Relaxed structures from a DFT study of Si on O's site in La2O3 (P-3m1)

They can include metastable forms and reference structures, such as a clean host or a free molecule. Learned potentials proposed many of the starting structures, and made any amorphous part.

A periodic cell (La24O35Si, charge -2), relaxed in r2SCAN:
60
Lattice="7.8705 0 -6.1266 -3.9353 6.8161 -6.1266 3.9353 6.8161 6.1266" pbc="T T T"
O 1.931 5.674 -8.173
O 5.919 5.654 -8.171
O 3.946 9.119 -8.16
La 3.909 4.521 -7.565
La 5.934 7.943 -7.566
La 1.951 7.975 -7.563
O 5.832 3.414 -6.089
O 3.932 6.809 -6.068
O 0.032 6.876 -6.087
O 5.943 10.174 -6.082
La 4.001 2.275 -4.636
La 1.978 5.687 -4.637
La 5.89 5.683 -4.636
La -0.029 9.034 -4.633
La 3.931 9.073 -4.635
La 7.836 9.139 -4.632
La 7.862 2.305 -4.485
La -1.943 5.671 -4.486
La 5.882 12.472 -4.488
O 0.071 4.546 -3.956
O 3.931 4.55 -3.963
O 5.898 7.944 -3.968
O 1.972 7.953 -3.96
O 3.896 11.293 -3.961
O 7.83 4.606 -3.949
O 5.858 1.151 -3.787
O -1.935 7.985 -3.787
O 7.88 11.308 -3.79
O -0.014 2.324 -2.339
O 9.8 5.652 -2.335
O 2.018 12.485 -2.343
O 3.971 2.335 -2.178
O 1.97 5.686 -2.174
O 5.897 5.679 -2.169
O 0.039 9.025 -2.169
O 3.938 9.08 -2.174
O 7.791 9.085 -2.175
La 1.986 1.161 -1.648
La 9.806 7.966 -1.643
La 0.009 11.331 -1.641
La 0.032 4.498 -1.491
La 3.934 4.557 -1.499
La 7.901 4.603 -1.491
La 1.98 7.94 -1.495
La 5.888 7.944 -1.497
La 3.875 11.353 -1.498
O 3.934 6.816 -0.065
Si 0.001 0.001 -0.003
O 5.89 3.405 -0.002
O 1.937 3.469 -0.044
O 0.003 6.802 -0.008
O 7.835 6.767 -0.035
O 2.038 10.223 -0.042
O 5.894 10.223 -0.006
La 1.935 5.683 1.438
La 5.911 5.651 1.435
La 3.954 9.108 1.439
O 3.923 4.514 2.044
O 1.945 7.978 2.039
O 5.937 7.957 2.036

A periodic cell (La24O35Si), relaxed in r2SCAN:
60
Lattice="7.8705 0 -6.1266 -3.9353 6.8161 -6.1266 3.9353 6.8161 6.1266" pbc="T T T"
O 5.907 5.645 -8.283
O 1.917 5.696 -8.189
O 3.909 9.175 -8.216
La 3.897 4.594 -7.594
La 5.846 7.927 -7.634
La 1.939 8.002 -7.591
O 3.974 6.833 -6.158
O -0.033 6.912 -6.151
O 6.012 3.433 -6.118
O 5.94 9.934 -6.094
La 3.926 2.263 -4.656
La 1.993 5.676 -4.698
La -0.081 9.036 -4.691
La -1.973 5.63 -4.551
La 6.007 5.67 -4.606
La 3.972 9.026 -4.646
La 7.814 9.094 -4.618
La 7.808 2.401 -4.504
La 5.832 12.496 -4.504
O 0.036 4.549 -4.058
O 1.953 7.957 -4.055
O 3.989 4.561 -4.049
O -2.068 7.95 -4.008
O 3.902 11.272 -3.998
O 5.916 7.889 -3.922
O 5.844 1.17 -3.838
O 7.828 11.306 -3.836
O 8.089 4.713 -3.727
O 0.013 2.354 -2.354
O 2.002 5.682 -2.263
O -0.024 8.929 -2.28
O 2.034 12.445 -2.298
O 3.946 2.339 -2.224
O 5.961 5.643 -2.183
O 3.923 9.06 -2.188
O 7.775 9.139 -2.138
La 2.013 1.143 -1.662
La 0.042 4.542 -1.579
La 3.984 4.558 -1.589
La 1.971 7.924 -1.608
La 9.809 8.217 -1.605
La 0.142 11.156 -1.581
La 5.885 7.921 -1.48
La 3.917 11.328 -1.521
La 7.909 4.606 -1.353
O 10.213 5.915 -0.975
O 5.901 3.495 -0.069
Si 11.653 6.744 -0.12
O 3.904 6.779 -0.057
O 1.928 10.155 -0.092
O 1.934 3.522 -0.047
O 0.026 6.714 -0.016
O 7.635 6.826 0.041
O 5.875 10.215 0.006
La 1.994 5.696 1.245
La 3.929 9.082 1.429
La 5.871 5.641 1.469
O 5.889 7.956 2.099
O 3.818 4.532 2.182
O 1.939 7.886 2.158

A periodic cell (La24O35Si, atomic moments summing to 1 μB), relaxed in r2SCAN:
60
Lattice="7.8705 0 -6.1266 -3.9353 6.8161 -6.1266 3.9353 6.8161 6.1266" pbc="T T T"
O 5.954 5.629 -8.196
O 1.908 5.675 -8.213
O 3.96 9.154 -8.195
La 3.907 4.572 -7.589
La 5.908 7.918 -7.595
La 1.992 7.973 -7.572
O 5.894 3.401 -6.083
Si -3.931 6.815 -6.128
O -0.021 6.818 -6.101
O 3.944 6.816 -6.141
O 1.971 10.22 -6.128
O 5.95 10.237 -6.112
La 4.016 2.279 -4.65
La -0.045 9.003 -4.672
La 7.819 9.164 -4.669
La 2.003 5.653 -4.625
La 5.915 5.717 -4.619
La 3.912 9.076 -4.632
La 7.848 2.397 -4.47
La -1.86 5.585 -4.472
La 5.807 12.473 -4.476
O 3.968 4.552 -3.959
O 1.968 7.925 -3.983
O 5.886 7.969 -3.968
O 3.894 11.319 -3.951
O 0.096 4.489 -3.921
O 7.877 4.642 -3.908
O -2.011 7.916 -3.888
O 7.862 11.398 -3.859
O 5.916 1.147 -3.818
O 0.017 2.233 -2.267
O 1.963 12.482 -2.312
O 3.985 2.311 -2.181
O 1.993 5.662 -2.159
O 9.888 5.717 -2.238
O 0.002 8.991 -2.221
O 3.911 9.077 -2.171
O 7.782 9.142 -2.203
O 5.911 5.704 -2.145
La 2.071 1.157 -1.652
La 9.741 8.048 -1.65
La 0.027 11.235 -1.659
La 0.058 4.467 -1.459
La 3.966 4.553 -1.496
La 7.924 4.627 -1.459
La 1.962 7.914 -1.509
La 5.876 7.975 -1.502
La 3.866 11.351 -1.481
O 1.931 3.391 -0.023
O 0.005 6.816 0.001
O 3.933 6.818 0.012
O 7.903 6.812 -0.025
O 1.989 10.231 -0.042
O 5.901 10.226 -0.004
La 5.887 5.658 1.443
La 1.972 5.717 1.469
La 3.973 9.06 1.462
O 3.918 4.478 2.066
O 1.924 8.005 2.073
O 5.973 7.956 2.083

A periodic cell (La24O35Si, charge +2), relaxed in r2SCAN:
60
Lattice="7.8705 0 -6.1266 -3.9353 6.8161 -6.1266 3.9353 6.8161 6.1266" pbc="T T T"
O 5.848 5.536 -8.435
O 1.959 5.691 -8.275
O 3.933 9.136 -8.242
La 5.862 7.857 -7.693
La 1.965 8.024 -7.554
La 3.911 4.662 -7.427
O 5.884 9.82 -6.177
Si 7.638 13.328 -6.16
O 2.067 3.416 -6.134
O 5.893 3.469 -6.125
O 0.007 6.752 -6.066
O 4.013 6.79 -6.139
O 7.819 6.768 -6.08
O 7.716 11.971 -5.028
La 7.792 9.085 -4.76
La -1.736 5.634 -4.667
La -0.057 9.016 -4.69
La 1.998 5.657 -4.587
La 4.001 9.011 -4.648
La 3.879 2.345 -4.536
La 7.841 2.396 -4.5
La 6.024 5.702 -4.499
La 5.541 12.729 -4.492
O -2.047 7.905 -4.06
O 1.98 7.934 -4.052
O 0.1 4.42 -3.97
O 3.85 11.277 -4.047
O 4.006 4.614 -3.908
O 5.965 7.913 -3.892
O 5.824 1.29 -3.764
O 8.073 4.68 -3.687
O 7.796 9.419 -2.407
O 0.004 8.877 -2.298
O 2.044 12.409 -2.289
O -0.055 2.188 -2.171
O 3.972 9.054 -2.195
O 1.97 5.654 -2.149
O 3.89 2.315 -2.049
O 6.001 5.696 -2.041
La 1.982 1.094 -1.586
La 2.023 7.907 -1.604
La 0.196 11.065 -1.605
La 0.002 4.467 -1.545
La 4.007 4.577 -1.505
La 5.959 8.02 -1.5
La 9.64 8.211 -1.547
La 3.961 11.292 -1.533
La 7.93 4.513 -1.34
O 10.315 5.872 -1.114
O 5.935 3.444 -0.078
O 2.021 10.084 -0.075
O 1.803 3.479 0.041
O 3.9 6.815 0.027
O 7.823 7.077 0.024
La 1.959 5.681 1.28
La 5.81 5.646 1.486
La 3.884 8.973 1.519
O 3.839 4.498 2.152
O 1.859 7.868 2.196
O 5.884 7.925 2.169

A periodic cell (La24O35Si, charge +4), relaxed in r2SCAN:
60
Lattice="7.8705 0 -6.1266 -3.9353 6.8161 -6.1266 3.9353 6.8161 6.1266" pbc="T T T"
O 1.898 5.822 -8.438
O 5.958 5.702 -8.319
O 3.87 9.133 -8.308
La 3.903 4.722 -7.719
La 5.863 7.939 -7.63
La 2.046 7.937 -7.387
O 5.708 3.581 -6.255
O 0.035 6.767 -6.157
O 3.937 6.8 -6.219
O 5.852 10.131 -6.084
O 1.901 3.42 -6.045
O 6.563 0.861 -5.176
La 3.83 2.331 -4.74
La 7.798 9.096 -4.673
La 5.785 12.259 -4.667
La -1.854 5.642 -4.559
La 1.921 5.557 -4.567
La 5.916 5.649 -4.61
La 3.914 9.02 -4.61
La 0.001 9.124 -4.568
La 8.12 2.568 -4.527
O 7.896 11.419 -4.116
O 3.919 4.524 -3.987
O 1.935 7.877 -4.044
O 5.878 7.871 -4.033
O -1.971 7.979 -3.973
O 3.817 11.308 -4.029
O -0.014 4.31 -3.773
O 8.07 4.762 -3.703
O 4.209 2.171 -2.402
O 7.549 9.296 -2.305
O 1.957 5.586 -2.174
O 5.868 5.619 -2.177
O 0 8.989 -2.162
O 3.879 9.064 -2.214
O 2.027 12.501 -2.195
La 2.31 1.071 -1.552
La 3.963 4.455 -1.57
La 1.952 7.84 -1.597
La 5.793 7.896 -1.586
La 3.958 11.337 -1.567
La 9.375 8.274 -1.497
La 0.218 11.165 -1.471
La -0.013 4.53 -1.436
La 7.765 4.551 -1.367
O -0.003 1.681 -1.139
O 10.448 6.12 -1.103
Si 11.568 7.072 -0.238
O 5.86 3.428 -0.062
O 7.646 6.952 -0.105
O 2.051 10.181 -0.059
O 0.071 6.657 -0.034
O 3.891 6.828 0.029
O 2.076 3.52 0.093
La 3.895 9.056 1.321
La 2.04 5.792 1.39
La 5.818 5.728 1.539
O 5.84 8.043 2.235
O 3.869 4.577 2.304
O 1.932 8.022 2.302

A periodic cell (La24O35Si, charge -1, atomic moments summing to 0.5 μB), relaxed in r2SCAN:
60
Lattice="7.8705 0 -6.1266 -3.9353 6.8161 -6.1266 3.9353 6.8161 6.1266" pbc="T T T"
O 5.939 5.643 -8.185
O 1.919 5.677 -8.187
O 3.957 9.146 -8.186
La 3.911 4.551 -7.583
La 5.917 7.935 -7.583
La 1.984 7.98 -7.584
O 1.959 3.417 -6.13
O 5.859 3.408 -6.085
O 3.938 6.82 -6.096
O 0.029 6.868 -6.089
O 5.934 10.193 -6.096
La 4.016 2.279 -4.64
La 1.991 5.679 -4.623
La 5.901 5.702 -4.624
La -0.029 9.022 -4.639
La 3.919 9.077 -4.623
La 7.83 9.154 -4.638
La 7.873 2.361 -4.486
La -1.891 5.641 -4.486
La 5.833 12.457 -4.485
O 3.947 4.553 -3.967
O 1.971 7.944 -3.962
O 5.895 7.961 -3.966
O 0.076 4.527 -3.941
O 7.858 4.622 -3.943
O 3.881 11.313 -3.944
O 5.911 1.139 -3.829
O -1.967 7.955 -3.824
O 7.873 11.363 -3.825
O 0.003 2.273 -2.302
O 9.842 5.688 -2.302
O 1.968 12.505 -2.303
O 3.994 2.328 -2.19
O 1.982 5.678 -2.163
O 5.904 5.697 -2.163
O 0.02 9.021 -2.181
O 3.925 9.086 -2.165
O 7.798 9.114 -2.179
La 2.045 1.188 -1.641
La 9.767 8.001 -1.64
La 0.004 11.281 -1.641
La 0.047 4.484 -1.485
La 3.953 4.559 -1.505
La 7.906 4.619 -1.486
La 1.973 7.934 -1.503
La 5.882 7.964 -1.504
La 3.864 11.36 -1.485
Si 0.003 0.004 0.001
O 1.952 3.447 -0.042
O 5.903 3.408 0.001
O 0.004 6.814 -0.003
O 3.933 6.82 -0.035
O 7.852 6.781 -0.034
O 2.019 10.23 -0.036
La 1.959 5.709 1.454
La 5.89 5.665 1.456
La 3.962 9.091 1.455
O 3.918 4.497 2.059
O 1.934 7.997 2.06
O 5.959 7.966 2.056

A periodic cell (La24O35Si, charge +1, atomic moments summing to 0.5 μB), relaxed in r2SCAN:
60
Lattice="7.8705 0 -6.1266 -3.9353 6.8161 -6.1266 3.9353 6.8161 6.1266" pbc="T T T"
O 5.915 5.637 -8.29
O 1.897 5.693 -8.221
O 3.909 9.176 -8.219
La 3.89 4.617 -7.611
La 5.84 7.916 -7.639
La 1.955 7.993 -7.603
O 3.959 6.825 -6.182
O 6 3.442 -6.121
O -0.05 6.888 -6.149
O 5.935 9.997 -6.118
La 3.937 2.261 -4.657
La 1.998 5.657 -4.684
La -0.094 9.021 -4.692
La 5.999 5.683 -4.605
La 3.953 9.035 -4.643
La 7.808 9.103 -4.635
La 7.831 2.445 -4.494
La -1.927 5.607 -4.548
La 5.79 12.479 -4.499
O 1.952 7.947 -4.06
O 0.046 4.519 -4.03
O 3.992 4.551 -4.033
O -2.094 7.925 -4.019
O 3.896 11.3 -3.982
O 5.887 1.154 -3.875
O 5.902 7.906 -3.945
O 7.821 11.363 -3.89
O 8.088 4.723 -3.722
O 0.014 2.304 -2.308
O -0.029 8.896 -2.286
O 1.986 12.453 -2.265
O 3.947 2.313 -2.216
O 2.01 5.666 -2.246
O 5.95 5.655 -2.182
O 3.915 9.066 -2.194
O 7.75 9.173 -2.176
La 2.04 1.155 -1.629
La 0.044 4.53 -1.564
La 3.993 4.551 -1.576
La 1.976 7.905 -1.604
La 9.757 8.271 -1.59
La 0.147 11.091 -1.58
La 5.878 7.933 -1.493
La 3.899 11.329 -1.495
La 7.877 4.601 -1.352
O 10.333 5.992 -1.054
O 5.92 3.503 -0.076
Si 11.652 6.745 -0.142
O 1.93 10.138 -0.093
O 1.925 3.494 -0.036
O 0.028 6.712 -0.005
O 3.915 6.79 -0.025
O 7.688 6.828 0.016
O 5.879 10.208 0.008
La 1.997 5.709 1.256
La 5.852 5.657 1.486
La 3.939 9.056 1.456
O 5.913 7.953 2.127
O 3.823 4.512 2.182
O 1.922 7.9 2.176

A periodic cell (La24O35Si, charge +3, atomic moments summing to 0.5 μB), relaxed in r2SCAN:
60
Lattice="7.8705 0 -6.1266 -3.9353 6.8161 -6.1266 3.9353 6.8161 6.1266" pbc="T T T"
O 5.842 5.538 -8.435
O 1.943 5.667 -8.305
O 3.925 9.143 -8.259
La 5.837 7.854 -7.692
La 1.988 7.996 -7.585
La 3.892 4.662 -7.41
O 3.982 6.809 -6.166
O 5.876 9.886 -6.185
Si 7.625 13.362 -6.181
O 2.063 3.402 -6.13
O 5.887 3.456 -6.145
O 0.015 6.762 -6.052
O 7.823 6.769 -6.071
O 7.766 12.037 -5.126
La 7.795 9.043 -4.771
La -0.038 9.008 -4.693
La 3.902 2.324 -4.55
La -1.704 5.654 -4.642
La 2.014 5.656 -4.58
La 3.98 9.023 -4.637
La 7.871 2.427 -4.503
La 6.027 5.698 -4.508
La 5.506 12.663 -4.501
O -2.049 7.909 -4.058
O 0.103 4.427 -3.962
O 1.988 7.933 -4.032
O 3.805 11.295 -3.971
O 4.015 4.597 -3.934
O 5.946 7.913 -3.912
O 5.872 1.225 -3.843
O 8.079 4.679 -3.693
O 7.781 9.43 -2.429
O -0.005 8.849 -2.29
O -0.048 2.197 -2.165
O 3.973 9.055 -2.181
O 1.96 12.434 -2.158
O 3.932 2.3 -2.091
O 1.983 5.639 -2.143
O 5.992 5.701 -2.068
La 2.011 1.153 -1.575
La 2.035 7.891 -1.594
La 9.629 8.27 -1.584
La 0.159 10.991 -1.584
La 0.004 4.48 -1.536
La 4.02 4.565 -1.519
La 5.949 8.017 -1.506
La 3.936 11.289 -1.493
La 7.89 4.522 -1.342
O 10.364 5.967 -1.117
O 5.943 3.454 -0.074
O 1.992 10.061 -0.08
O 1.84 3.457 0.027
O 7.83 7.02 0.033
O 3.92 6.798 0.053
La 1.966 5.68 1.278
La 5.776 5.659 1.541
La 3.901 8.979 1.52
O 3.825 4.481 2.191
O 1.865 7.872 2.197
O 5.901 7.927 2.194

A periodic cell (La24O35Si, charge +6), relaxed in r2SCAN:
60
Lattice="7.8705 0 -6.1266 -3.9353 6.8161 -6.1266 3.9353 6.8161 6.1266" pbc="T T T"
O 1.905 5.6 -8.351
O 3.953 9.082 -8.383
O 5.899 5.652 -8.335
La 2.052 7.895 -7.709
La 3.906 4.658 -7.596
La 5.793 7.862 -7.608
O 3.902 6.834 -6.295
O 5.731 10.29 -6.259
O 0.188 6.716 -6.173
O 5.819 3.44 -6.139
La 3.959 2.354 -4.616
La 7.87 2.414 -4.608
La -1.851 5.575 -4.581
La 1.938 5.618 -4.632
La 5.996 5.697 -4.601
La 3.89 9.121 -4.606
La 7.89 9.063 -4.587
La 5.724 12.453 -4.575
O -1.98 7.939 -4.389
La 0.146 9.175 -4.418
O 7.837 11.479 -4.436
O 5.981 1.097 -4.16
O 5.879 7.97 -4.078
O 3.99 4.576 -4.043
O 2.017 7.915 -3.949
O 3.692 11.481 -3.866
O -0.001 4.324 -3.823
O 8.06 4.643 -3.82
O 3.984 2.257 -2.299
O 1.948 5.61 -2.266
O 7.706 9.282 -2.274
O 5.939 5.718 -2.176
O 3.903 9.164 -2.171
O -0.059 8.883 -2.118
La 3.956 4.6 -1.63
La 5.823 8.018 -1.627
La 7.82 4.486 -1.499
La 1.995 7.821 -1.539
La 3.808 11.411 -1.541
La 0.052 4.583 -1.442
La 9.451 8.194 -1.342
O 0.084 1.564 -1.229
La -0.048 10.942 -1.184
O 1.421 12.889 -1.247
La 2.495 1.435 -0.836
O 3.886 6.775 -0.065
O 5.931 3.455 -0.019
O 2.144 3.649 0.025
O 0.116 6.625 0.002
O 7.79 6.888 -0.042
O 2.017 10.121 -0.049
O 5.888 10.033 0.161
La 5.814 5.629 1.205
La 3.853 9.089 1.27
La 2.117 5.741 1.539
O 1.952 8.061 2.33
O 4.132 4.532 2.423
O 5.007 7.431 2.696
Si 4.242 6.969 4.045
O 2.81 6.172 4.141

A periodic cell (La24O35Si, charge +5, atomic moments summing to 0.5 μB), relaxed in r2SCAN:
60
Lattice="7.8705 0 -6.1266 -3.9353 6.8161 -6.1266 3.9353 6.8161 6.1266" pbc="T T T"
O 1.947 5.677 -8.442
O 5.886 5.656 -8.356
O 3.969 9.068 -8.408
La 2.056 7.917 -7.74
La 3.858 4.675 -7.578
La 5.797 7.854 -7.591
O 3.892 6.849 -6.298
O 5.738 10.234 -6.268
O 1.843 3.59 -6.199
O 0.222 6.739 -6.206
O 5.803 3.477 -6.149
La 3.948 2.354 -4.635
La 7.886 2.417 -4.626
La -1.844 5.543 -4.596
La 1.926 5.651 -4.625
La 5.975 5.693 -4.58
La 7.9 9.031 -4.575
La 3.907 9.127 -4.593
La 5.741 12.467 -4.641
O -1.962 7.921 -4.452
O 7.848 11.446 -4.514
La 0.159 9.205 -4.439
O 5.96 1.136 -4.211
O 5.884 7.958 -4.065
O 3.951 4.577 -4.042
O 2.017 7.945 -3.948
O 3.734 11.48 -3.878
O 0.007 4.292 -3.804
O 8.047 4.649 -3.824
O 3.979 2.262 -2.323
O 7.693 9.29 -2.264
O 1.922 5.618 -2.243
O 5.916 5.718 -2.169
O 3.924 9.123 -2.178
O -0.066 8.866 -2.147
La 3.937 4.603 -1.61
La 5.836 8.005 -1.571
La 7.812 4.492 -1.481
La 1.995 7.83 -1.532
La 3.934 11.38 -1.509
La 0.02 4.601 -1.429
La 9.453 8.204 -1.339
La -0.032 10.896 -1.164
O 0.058 1.522 -1.102
O 1.397 12.858 -1.137
La 2.499 1.413 -0.853
O 7.937 6.773 -0.149
O 5.935 3.483 -0.04
O 2.158 3.63 0.037
O 0.047 6.646 -0.015
O 3.8 6.712 -0.04
O 2.042 10.049 -0.05
La 5.839 5.713 1.249
La 3.924 9.043 1.277
La 2.143 5.733 1.571
O 1.973 8.043 2.344
O 4.125 4.545 2.438
O 4.951 7.404 2.808
O 2.773 6.127 4.224
Si 4.204 6.927 4.158

A periodic cell (La24O35Si, charge -2), relaxed in r2SCAN:
60
Lattice="7.8705 0 -6.1266 -3.9353 6.8161 -6.1266 3.9353 6.8161 6.1266" pbc="T T T"
O 1.931 5.503 -8.365
O 6.015 5.609 -8.252
Si 3.937 9.09 -7.959
La 1.668 7.7 -7.679
La 6.275 7.82 -7.685
La 3.978 4.579 -7.634
O -0.041 6.62 -6.184
O 5.861 3.391 -6.117
O -3.894 6.79 -6.116
O 3.883 6.382 -5.96
O 6.314 10.399 -5.965
La 3.932 9.085 -4.813
La 3.881 2.216 -4.605
La 7.87 2.27 -4.595
La 1.988 5.626 -4.634
La 5.793 5.642 -4.639
La -1.896 5.657 -4.604
La 7.906 9.132 -4.632
La 0.018 9.202 -4.64
La 5.992 12.42 -4.637
O 1.988 7.943 -4.116
O 5.897 7.978 -4.114
O 3.917 11.341 -4.117
O 5.802 1.05 -4.019
O 7.847 4.675 -4.02
O -1.845 7.904 -4.017
O 3.905 4.425 -3.897
O 0.032 4.501 -3.889
O 7.986 11.391 -3.891
O 3.934 9.086 -2.292
O 1.992 5.685 -2.193
O 5.765 5.799 -2.242
O 0.171 9.148 -2.244
O 7.853 9.107 -2.189
O 1.962 12.471 -2.197
O 3.817 2.208 -2.129
O -0.001 2.27 -2.107
O 9.846 5.815 -2.129
La 7.802 4.933 -1.56
La 2.057 7.931 -1.575
La 5.874 8.042 -1.574
La 3.869 11.289 -1.575
La 1.889 1.072 -1.456
La 0.092 4.503 -1.455
La 3.943 4.486 -1.511
La 9.824 8.052 -1.453
La -0.05 11.383 -1.51
O 0.191 6.884 -0.052
O 7.718 6.947 -0.053
O 1.969 3.449 0.007
O 3.891 6.915 0.003
O 5.836 10.135 0.003
O 2.075 10.21 0.003
O 5.547 3.665 0.161
La 5.847 5.686 1.489
La 1.95 5.755 1.521
La 3.936 9.086 1.52
O 3.851 4.628 2.228
O 5.85 7.942 2.238
O 1.987 8.004 2.24

A periodic cell (La24O35Si), relaxed in r2SCAN:
60
Lattice="7.8705 0 -6.1266 -3.9353 6.8161 -6.1266 3.9353 6.8161 6.1266" pbc="T T T"
Si 4.017 8.04 -8.897
O 6.042 5.81 -8.272
O 1.798 5.741 -8.174
La 3.991 4.802 -7.624
La 1.834 7.925 -7.249
La 6.195 7.975 -7.181
O 5.908 3.817 -6.172
O -3.622 6.717 -6.203
O 5.949 10.241 -6.122
O 1.896 3.404 -6.013
O -0.176 7.01 -5.988
O 3.911 6.685 -5.835
O 5.744 1.164 -5.215
La 7.749 2.481 -5.173
La 3.832 2.331 -4.719
La 1.996 5.667 -4.564
La 5.861 5.65 -4.562
La 3.954 9.093 -4.56
La -2.017 5.842 -4.537
La 7.953 9.2 -4.491
La 5.927 12.602 -4.511
La -0.139 9.102 -4.443
O 7.91 4.493 -3.962
O -0.037 4.581 -3.954
O 1.929 7.995 -3.981
O 5.992 7.99 -4.018
O 3.897 4.476 -3.893
O 3.982 11.34 -3.946
O 7.879 11.42 -3.897
O -2.278 8.275 -3.588
O 4.065 2.136 -2.295
O 5.864 5.63 -2.221
O 2.034 5.683 -2.187
O 3.968 9.055 -2.172
O 2.023 12.459 -2.219
O 9.833 5.677 -2.137
O 0.073 9.088 -2.054
O 7.874 9.177 -2.057
O -0.031 2.281 -2.049
La 2.005 1.085 -1.573
La 0.017 4.63 -1.569
La 3.959 4.446 -1.502
La 7.855 4.517 -1.54
La 2.042 7.912 -1.471
La 5.931 7.885 -1.502
La 9.772 7.911 -1.498
La 3.902 11.298 -1.481
La 0.045 11.409 -1.439
O 7.561 6.558 -0.174
O 2.11 3.355 -0.023
O 5.903 3.391 -0.035
O 0.159 6.764 -0.016
O 3.923 6.794 -0.007
O 1.99 10.26 0.059
La 5.917 5.641 1.485
La 1.993 5.683 1.538
La 3.928 9.128 1.538
O 5.871 7.939 2.14
O 3.933 4.532 2.221
O 1.968 7.953 2.17

A periodic cell (La24O35Si, charge +2), relaxed in r2SCAN:
60
Lattice="7.8705 0 -6.1266 -3.9353 6.8161 -6.1266 3.9353 6.8161 6.1266" pbc="T T T"
O 5.364 8.199 -9.953
Si 3.875 7.795 -9.106
O 6.001 5.744 -8.335
O 1.77 5.726 -8.096
La 3.929 4.686 -7.675
La 1.736 7.934 -7.205
La 6.028 7.887 -7.231
O 5.776 10.152 -6.239
O 5.793 3.548 -6.107
O -0.28 7.01 -6.051
O 2.064 3.359 -6.019
O 4.003 6.685 -5.953
La 7.844 2.587 -5.397
La 3.982 2.301 -4.637
La 2.07 5.625 -4.615
La -2.114 5.764 -4.605
La 7.945 9.087 -4.552
La 5.903 5.637 -4.522
La -0.192 9.066 -4.477
La 3.943 9.104 -4.55
La 5.906 12.6 -4.501
O -0.021 4.592 -4.078
O 1.897 7.98 -4.071
O 7.902 4.402 -3.988
O 5.945 7.957 -3.993
O 7.801 11.292 -4.011
O 6.361 1.382 -3.871
O 3.957 11.36 -3.929
O 3.979 4.511 -3.841
O 3.999 2.196 -2.204
O 9.81 5.625 -2.228
O 2.045 5.713 -2.233
O 7.901 9.117 -2.158
O 1.943 12.464 -2.218
O 6.013 5.694 -2.086
O -0.074 9.001 -2.126
O 3.961 9.064 -2.136
O -0.002 2.339 -2.029
La 0.042 4.694 -1.713
La 1.992 1.079 -1.619
La 7.923 4.401 -1.575
La 9.796 7.861 -1.572
La 4.001 4.527 -1.467
La 1.986 7.947 -1.521
La 5.96 7.98 -1.499
La -0.022 11.349 -1.481
La 3.837 11.323 -1.469
O 5.978 3.379 -0.102
O 2.097 3.47 -0.007
O 0.066 6.771 -0.027
O 3.934 6.796 0.014
O 1.922 10.203 -0.026
O 8.074 6.902 0.111
La 2.027 5.663 1.486
La 5.933 5.653 1.482
La 3.972 9.1 1.491
O 5.913 7.936 2.127
O 3.978 4.495 2.177
O 2.029 7.938 2.174
O 3.911 6.751 6.049

A periodic cell (La24O35Si, charge +4), relaxed in r2SCAN:
60
Lattice="7.8705 0 -6.1266 -3.9353 6.8161 -6.1266 3.9353 6.8161 6.1266" pbc="T T T"
O 5.3 8.364 -9.778
Si 3.934 9.09 -9.074
O 5.905 5.806 -8.427
O 1.872 5.793 -8.158
La 3.939 4.616 -7.614
La 5.965 7.828 -7.246
La 1.827 7.962 -7.245
O 5.887 3.492 -6.167
O 2.148 3.411 -6.072
O 7.804 6.49 -6.091
O 3.955 6.816 -6.117
O -0.252 7.032 -6.094
O 1.959 10.207 -6.123
O 5.889 10.232 -6.12
La 7.872 2.273 -5.679
La 4.004 2.335 -4.688
La -2.057 5.707 -4.686
La 2.072 5.638 -4.604
La 7.855 9.197 -4.604
La 3.939 9.091 -4.492
La 6.04 5.555 -4.441
La -0.181 9.027 -4.44
La 5.939 12.684 -4.44
O -0.007 4.584 -4.118
O 5.925 7.904 -3.978
O 1.92 7.96 -3.985
O 3.966 11.403 -3.979
O 4.031 4.561 -3.908
O 7.8 11.435 -3.912
O 6.559 1.456 -3.657
O 7.816 3.82 -3.654
O 4.042 2.204 -2.301
O 9.729 5.619 -2.297
O 0.002 2.273 -2.166
O 2.014 5.663 -2.227
O 7.866 9.135 -2.225
O 1.929 12.461 -2.225
O 3.935 9.09 -2.056
O 6.046 5.709 -2.032
O -0.045 8.949 -2.034
La 2.094 1.093 -1.749
La -0.031 4.675 -1.747
La 9.745 7.859 -1.745
La 3.998 4.505 -1.485
La 1.985 7.885 -1.503
La 5.95 8 -1.501
La -0.064 11.322 -1.484
La 3.873 11.379 -1.5
La 7.947 4.658 -1.121
O 2.051 3.377 -0.04
O 11.741 6.76 -0.04
O 8.178 6.918 0.034
O 3.845 6.654 0.057
O 1.876 10.378 0.061
La 1.99 5.588 1.441
La 3.935 9.087 1.449
La 5.811 5.609 1.523
O 1.938 7.923 2.012
O 5.94 7.937 2.008
O 3.901 4.448 2.22
